Computed properties of ScNbCo4 (F-43m)

The starting structure is a calculated one from the Alexandria database (agm001184249).

The geometry is from r2SCAN (VASP, 500 eV cutoff) under symmetry constraints. Single-point runs followed with the hybrid HSE06 (VASP) and RPA@r2SCAN (VASP). Values from PBEsol (VASP) follow a separate relaxation.

Computing times, on virtual CPUs of a shared Intel Xeon server
Method | k-points | One run
r2SCAN (VASP) | 10×10×10 | not given
r2SCAN (GPAW) | 10×10×10 | 3.6 min on 4 CPUs
PBEsol (VASP) | 10×10×10 | not given
r2SCAN+rVV10 (VASP) | 10×10×10 | not given
TM (VASP) | 10×10×10 | not given
HSE06 (VASP) | 8×8×8 | not given
RPA@r2SCAN (VASP) | n/a | not given
One run is the wall time to compute the 6-atom cell from scratch, at fixed geometry with those k-points, plus any analysis of its bands, orbitals and charges, which differs between methods. HSE06 (VASP) takes its exact exchange from every second k-point along each axis. The RPA's time for a cell covers about twenty starts of its program, on the primitive cell and several k-meshes, which count as one run.

The properties listed below are for a state with no moment on Co. The RPA's numerical error is about 5 meV per atom in a crystal with a clear gap and 15 in one without, or at times three times that, so it doesn't resolve smaller differences. Its formation energies count from magnetic elements whose own energies can be 0.1 to 0.2 eV per atom off. HSE06 tends to make a metal's bands too wide and its moments too large, so a GGA is often nearer to measurement. The density of states is a broadened average over interpolated bands, and can be 20% or more from the value at the Fermi level itself. The k-mesh alone can make changes of about 3% in the density of states, so its trend here is hardly resolved.

The crystal is cubic (F-43m). Its primitive cell in POSCAR format:
ScNbCo4
1.0
0 3.3596 3.3596
3.3596 0 3.3596
3.3596 3.3596 0
Sc Co Nb
1 4 1
Direct
0 0 0
0.3743 0.877 0.3743
0.3743 0.3743 0.877
0.3743 0.3743 0.3743
0.877 0.3743 0.3743
0.75 0.75 0.75

At 0 K, the machine-learned potential MACE-MPA-0 finds no imaginary vibration in a supercell of 48 atoms.

Property | Method and value
Formation energy (eV/atom) | r2SCAN gives −0.061, PBEsol gives −0.264, RPA@r2SCAN gives −0.166
Volume per atom (Å³) | r2SCAN gives 12.64, PBEsol gives 12.42
Density of states at E_F (states/eV per atom) | r2SCAN gives 1.24, HSE06 gives 0.61, PBEsol gives 1.27

It has no band gap in r2SCAN, and the states at the Fermi level are mainly Co d. It has none in HSE06 either.